Sr4CdPbP2As2 (Pm)

Sr4CdPbP2As2 was modelled from Sr2ZnPAs (P21/m) by replacing 50% of the Zn by Cd in an ordered pattern, then replacing Zn by Cu, then replacing Cu by Pb.

Our DFT code relaxed the cell in r2SCAN, with our DFT code's soft PAW datasets, plane waves to 500 eV, Gaussian smearing of 0.1 eV. A copy was also relaxed with the hybrid HSE06 (our DFT code).

Computing times, on virtual CPUs of a shared AMD EPYC server
Method | k-points | One run
r2SCAN (our DFT code) | 4×7×4 | 2.8 min on 1 CPU
SCAN (VASP) | 4×7×4 | not given
HSE06 (our DFT code) | 4×7×4 | 1.8 min on 6 CPUs
One run is the wall time to compute the 10-atom cell from scratch, at fixed geometry with those k-points, plus any analysis of its bands, orbitals and charges, which differs between methods.

An atom moved by 0.9 Å as the cell relaxed, so its bonds may not be those that it was built with. A machine-learned potential finds that this structure, once disturbed, distorts and gains at least 36 meV per atom. Spin-orbit coupling is left out of the properties listed below, though the crystal holds Pb. The formation energy's elemental references include orthorhombic P.

data_Sr4CdPbP2As2
_symmetry_space_group_name_H-M 'Pm'
_symmetry_Int_Tables_number 6
_cell_length_a 7.896
_cell_length_b 4.366
_cell_length_c 9.365
_cell_angle_alpha 90
_cell_angle_beta 109.96
_cell_angle_gamma 90
loop_
_atom_site_label
_atom_site_fract_x
_atom_site_fract_y
_atom_site_fract_z
P1 0.8319 0.5 0.817
P2 0.1711 0 0.1742
Cd1 0.4974 0.5 0.7148
Pb1 0.509 0 0.3438
As1 0.6866 0.5 0.2432
As2 0.2885 0 0.6963
Sr1 0.1289 0.5 0.386
Sr2 0.8728 0 0.626
Sr3 0.2452 0.5 0.9785
Sr4 0.7687 0 0.0203

At 0 K, r2SCAN finds no imaginary vibration at the zone centre, though PBEsol in our DFT code finds almost no stiffness against one strain.

Property | Method and value
Band gap (eV) | r2SCAN gives 0.99, HSE06 gives 1.23
Formation energy (eV/atom) | r2SCAN gives −0.990, HSE06 gives −0.905
Volume per atom (Å³) | r2SCAN gives 30.34, HSE06 gives 30.62
Harmonic-mean electron mass (m_e) | HSE06 gives 0.275

In r2SCAN the gap is indirect; the valence edge is mainly P p and As p. PBEsol in our DFT code disagrees on the harmonic-mean electron mass, giving 0.789 m_e. Local-orbital LDA in the program SIESTA disagrees on the band gap, giving 0.27 eV.